Relaxed structures: SiSn

In SiSn at 2 GPa, every Sn atom was replaced by Ga, Ge or Pb. Each began in the structure of SiSn, and the atoms and the lattice relaxed at 2 GPa within its symmetry.

SiSn (P63mc), at 2 GPa, relaxed in LDA (GPAW):
{"group": "P6_3mc", "cell": {"a": 4.147, "c": 6.843}, "sites": [["Si", "2b", "1/3", "2/3", 0.3749], ["Sn", "2b", "1/3", "2/3", 0.0011]]}

SiGa (P63mc), at 2 GPa, relaxed in r2SCAN (VASP) (doubtful):
{"group": "P6_3mc", "cell": {"a": 3.664, "c": 7.076}, "sites": [["Ga", "2b", "1/3", "2/3", 0.0219], ["Si", "2b", "1/3", "2/3", 0.3541]]}

SiGa (P63mc), at 2 GPa, relaxed in PBEsol (Quantum ESPRESSO):
{"group": "P6_3mc", "cell": {"a": 3.617, "c": 7.124}, "sites": [["Ga", "2b", "1/3", "2/3", 0.0234], ["Si", "2b", "1/3", "2/3", 0.3526]]}

SiGa (P63mc), at 2 GPa, relaxed in LDA (GPAW):
{"group": "P6_3mc", "cell": {"a": 3.616, "c": 7.121}, "sites": [["Ga", "2b", "1/3", "2/3", 0.0233], ["Si", "2b", "1/3", "2/3", 0.3527]]}

SiGe (P63mc), at 2 GPa, relaxed in r2SCAN (VASP):
{"group": "P6_3mc", "cell": {"a": 3.873, "c": 6.405}, "sites": [["Ge", "2b", "1/3", "2/3", 0.0011], ["Si", "2b", "1/3", "2/3", 0.3749]]}

SiGe (P63mc), at 2 GPa, relaxed in PBEsol (Quantum ESPRESSO):
{"group": "P6_3mc", "cell": {"a": 3.869, "c": 6.394}, "sites": [["Ge", "2b", "1/3", "2/3", 0.0011], ["Si", "2b", "1/3", "2/3", 0.3749]]}

SiGe (P63mc), at 2 GPa, relaxed in LDA (GPAW):
{"group": "P6_3mc", "cell": {"a": 3.852, "c": 6.367}, "sites": [["Ge", "2b", "1/3", "2/3", 0.0011], ["Si", "2b", "1/3", "2/3", 0.3749]]}

SiPb (P63mc), at 2 GPa, relaxed in r2SCAN (VASP):
{"group": "P6_3mc", "cell": {"a": 4.316, "c": 7.112}, "sites": [["Pb", "2b", "1/3", "2/3", 0.0009], ["Si", "2b", "1/3", "2/3", 0.3751]]}

SiPb (P63mc), at 2 GPa, relaxed in PBEsol (Quantum ESPRESSO):
{"group": "P6_3mc", "cell": {"a": 4.304, "c": 7.084}, "sites": [["Pb", "2b", "1/3", "2/3", 0.0008], ["Si", "2b", "1/3", "2/3", 0.3752]]}

SiPb (P63mc), at 2 GPa, relaxed in LDA (GPAW):
{"group": "P6_3mc", "cell": {"a": 4.26, "c": 7.014}, "sites": [["Pb", "2b", "1/3", "2/3", 0.0008], ["Si", "2b", "1/3", "2/3", 0.3752]]}
